Relaxed structures: NbAs2

Films of NbAs2 with (110) faces were cut to different thicknesses. Each has the bulk's composition, and bare surfaces. The in-plane lattice was held at the bulk's, and all atoms relaxed.

The (110) surface of NbAs2 (C2/m), 6.2 Å film, relaxed in PBEsol (GPAW):
12
Lattice="4.959 -0.0002 0 -1.3696 6.8911 0 0 0 18.6262" pbc="T T F"
As 0.494 1.048 6.673
As -0.787 4.099 7.13
Nb 3.06 1.781 7.306
As 1.678 3.921 8.044
Nb 3.145 6.197 8.398
As 2.058 0.009 8.997
As 4.437 1.772 9.629
Nb 1.98 2.476 10.228
As 3.447 4.752 10.582
Nb 3.435 0.001 11.32
As 0.953 4.574 11.496
As 1.042 0.734 11.953

The (110) surface of NbAs2 (C2/m), 9.3 Å film, relaxed in PBEsol (GPAW):
18
Lattice="4.959 -0.0002 0 -1.3696 6.8911 0 0 0 21.7338" pbc="T T F"
As 0.551 1.125 6.651
Nb 3.103 1.856 7.325
As -0.673 4.127 7.254
As 1.714 3.934 8.117
Nb 3.121 6.247 8.344
As 2.027 0.072 8.971
As 4.45 1.717 9.645
Nb 1.99 2.445 10.359
As 3.342 4.736 10.425
As 0.643 4.531 11.309
Nb 1.994 6.822 11.375
As 0.904 0.659 12.089
As 3.327 2.304 12.763
Nb 0.864 3.02 13.39
As 2.27 5.333 13.617
Nb 2.251 0.52 14.408
As -0.301 5.14 14.48
As -0.155 1.251 15.083

The (110) surface of NbAs2 (C2/m), 12.4 Å film, relaxed in PBEsol (GPAW):
24
Lattice="4.959 -0.0002 0 -1.3696 6.8911 0 0 0 24.8414" pbc="T T F"
As 0.541 1.126 6.666
As -0.698 4.129 7.215
Nb 3.087 1.85 7.326
As 1.708 3.934 8.113
Nb 3.123 6.24 8.356
As 2.027 0.074 8.984
As 4.451 1.738 9.63
Nb 1.988 2.461 10.368
As 3.343 4.745 10.439
As 0.65 4.532 11.325
Nb 1.98 6.839 11.365
As 0.887 0.683 12.111
As 3.326 2.287 12.73
Nb 0.864 3.022 13.476
As 2.193 5.329 13.516
As -0.499 5.116 14.403
Nb 2.225 0.509 14.474
As -0.238 1.232 15.211
As 2.186 2.896 15.857
Nb -0.279 3.621 16.486
As 1.136 5.927 16.728
Nb 1.126 1.12 17.515
As 3.541 5.733 17.626
As 3.672 1.844 18.175
